Magnetic moments of PrFe2Co2Ge2 (Pnnm)

The starting structure is that of LuFe4Ge2 (Pnnm), with Lu replaced by Pr, and the Fe on one of its sites replaced by Co.

Method
VASP relaxed the atoms and the lattice in PBE, with PBE PAW potentials (Fe_pv, Co, Ge_d, Pr_3), a 520 eV cutoff, Gaussian smearing of 0.1 eV and 4×4×7 k-points along the computed cell's own vectors. The spins are collinear and spin–orbit coupling is left out, so no moment has an orbital part. An atom's moment is the part within a sphere round it, so the atoms' moments needn't add up to the cell's. In a test, such moments on V to Ni lay typically 0.2 to 0.4 μB from measured ordered moments. In a test, a search of spin orders like the one below ended with antiparallel spins for three in four known antiferromagnets, and with parallel ones for seven in eight ferromagnets.

Computing times, on virtual CPUs of a shared Intel Xeon server
Method | k-points | Work | Runs | Total CPU time
PBE (VASP) | 4×4×7 | 1 cell of 14 atoms, relaxed | 6 | 12 h
A total includes any relaxation, mostly from another method's geometry, and further runs for band edges, spin states, other properties or references, whose cells and meshes can differ.

The 4f electrons of Pr are frozen in the core, as in Pr³⁺, so no computed moment includes theirs. By Hund's rules the free ion has 3.2 μB, from spin and orbit together, and a crystal's field can lower that. The PBE formation energy is against the pure elements, each relaxed by the same method, and has no fitted corrections. In a test on known compounds, such values lay typically 0.05 eV per atom from measured enthalpies, and over 0.18 in one case of ten. It doesn't show whether the crystal is stable against other compounds.

Structure
The crystal is orthorhombic (Pnnm). Its 14-atom cell in fractional coordinates:
a, b, c = 6.758, 7.863, 4.034 Å; α, β, γ = 90°, 90°, 90°
Fe 0.8633 0.3915 0.5
Fe 0.1367 0.6085 0.5
Fe 0.6367 0.8915 0
Fe 0.3633 0.1085 0
Co 0.5627 0.1543 0.5
Co 0.4373 0.8457 0.5
Co 0.9373 0.6543 0
Co 0.0627 0.3457 0
Ge 0.2541 0.3088 0.5
Ge 0.7459 0.6912 0.5
Ge 0.2459 0.8088 0
Ge 0.7541 0.1912 0
Pr 0.5 0.5 0
Pr 0 0 0.5

Spin moments in μB, without the 4f electrons of Pr, in the same order of atoms:
PBE: 2.48 2.48 2.48 2.48 1.15 1.15 1.15 1.15 −0.06 −0.06 −0.06 −0.06 −0.07 −0.07

Results
Net spin moment of the 14-atom cell, without the 4f electrons of Pr: PBE gives 13.84 μB
Formation energy: PBE gives −0.298 eV/atom
Volume: PBE gives 15.31 Å³ per atom

In PBE the state given has parallel spins, and no gap or one of under 0.1 eV. Its spins started with sizes of 3 μB on Fe and 2.5 μB on Co. The crystal was first relaxed from a start with parallel spins, and two other patterns of signs were then tried at that geometry. The first state is the one given. The nearest other had antiparallel spins that cancel, and lay 24 meV per atom of Co or Fe above it. An order that wasn't tried may lie lower. The relaxation kept the symmetry of the atoms and their starting spins. Any distortions of under 0.02 Å were then averaged out.